Relaxed structures: FePtPd2Ni4

In FePtPd2Ni4, one Pt atom in 4 was replaced by Al or Ir. All runs used one cell of 32 atoms, in which the atoms and the lattice relaxed.

FePtPd2Ni4 (P4mm), spin-polarized, relaxed in r2SCAN:
{"group": "P4mm", "cell": {"a": 3.723, "c": 7.24}, "sites": [["Fe", "1a", 0, 0, 0.5185], ["Ni", "1b", 0.5, 0.5, 0.5148], ["Ni", "1b", 0.5, 0.5, 0.9824], ["Ni", "2c", 0, 0.5, 0.7395], ["Pd", "2c", 0, 0.5, 0.2621], ["Pt", "1a", 0, 0, 0.9809]]}

FePtPd2Ni4 (P4mm), spin-polarized, relaxed in PBEsol:
{"group": "P4mm", "cell": {"a": 3.69, "c": 7.204}, "sites": [["Fe", "1a", 0, 0, 0.5189], ["Ni", "1b", 0.5, 0.5, 0.5154], ["Ni", "1b", 0.5, 0.5, 0.9826], ["Ni", "2c", 0, 0.5, 0.739], ["Pd", "2c", 0, 0.5, 0.2616], ["Pt", "1a", 0, 0, 0.9817]]}

Al substituting for Pt in FePtPd2Ni4 (P4mm), 1 in 4, spin-polarized, relaxed in r2SCAN:
{"group": "I4mm", "cell": {"a": 7.446, "c": 14.368}, "sites": [["Al", "2a", 0, 0, 0.002], ["Fe", "2a", 0, 0, 0.2408], ["Fe", "2a", 0, 0, 0.7428], ["Fe", "4b", 0, 0.5, 0.2389], ["Ni", "8c", 0.2493, 0.2493, 0.2423], ["Ni", "8c", 0.2494, 0.2494, 0.5095], ["Ni", "8d", 0, 0.2428, 0.1275], ["Ni", "8d", 0, 0.2491, 0.6313], ["Pd", "8d", 0, 0.2495, 0.8722], ["Pd", "8d", 0, 0.2508, 0.3685], ["Pt", "2a", 0, 0, 0.5092], ["Pt", "4b", 0, 0.5, 0.0111]]}

Al substituting for Pt in FePtPd2Ni4 (P4mm), 1 in 4, spin-polarized, relaxed in PBEsol:
{"group": "I4mm", "cell": {"a": 7.39, "c": 14.274}, "sites": [["Al", "2a", 0, 0, 0.0031], ["Fe", "2a", 0, 0, 0.2409], ["Fe", "2a", 0, 0, 0.7426], ["Fe", "4b", 0, 0.5, 0.2388], ["Ni", "8c", 0.2493, 0.2493, 0.5092], ["Ni", "8c", 0.2495, 0.2495, 0.242], ["Ni", "8d", 0, 0.2436, 0.1279], ["Ni", "8d", 0, 0.2489, 0.6313], ["Pd", "8d", 0, 0.2495, 0.872], ["Pd", "8d", 0, 0.2508, 0.3689], ["Pt", "2a", 0, 0, 0.5088], ["Pt", "4b", 0, 0.5, 0.0108]]}

Ir substituting for Pt in FePtPd2Ni4 (P4mm), 1 in 4, spin-polarized, relaxed in r2SCAN:
{"group": "I4mm", "cell": {"a": 7.437, "c": 14.489}, "sites": [["Fe", "2a", 0, 0, 0.2426], ["Fe", "2a", 0, 0, 0.74], ["Fe", "4b", 0, 0.5, 0.2404], ["Ir", "2a", 0, 0, 0.0087], ["Ni", "8c", 0.2481, 0.2481, 0.0087], ["Ni", "8c", 0.25, 0.25, 0.2426], ["Ni", "8d", 0, 0.2445, 0.1291], ["Ni", "8d", 0, 0.2515, 0.6303], ["Pd", "8d", 0, 0.249, 0.8696], ["Pd", "8d", 0, 0.2508, 0.3692], ["Pt", "2a", 0, 0, 0.5099], ["Pt", "4b", 0, 0.5, 0.0101]]}

Ir substituting for Pt in FePtPd2Ni4 (P4mm), 1 in 4, spin-polarized, relaxed in PBEsol:
{"group": "I4mm", "cell": {"a": 7.371, "c": 14.411}, "sites": [["Fe", "2a", 0, 0, 0.242], ["Fe", "2a", 0, 0, 0.7404], ["Fe", "4b", 0, 0.5, 0.24], ["Ir", "2a", 0, 0, 0.0085], ["Ni", "8c", 0.2479, 0.2479, 0.0087], ["Ni", "8c", 0.2499, 0.2499, 0.7423], ["Ni", "8d", 0, 0.2452, 0.1294], ["Ni", "8d", 0, 0.2502, 0.6306], ["Pd", "8d", 0, 0.2491, 0.8701], ["Pd", "8d", 0, 0.2507, 0.3691], ["Pt", "2a", 0, 0, 0.5089], ["Pt", "4b", 0, 0.5, 0.0098]]}
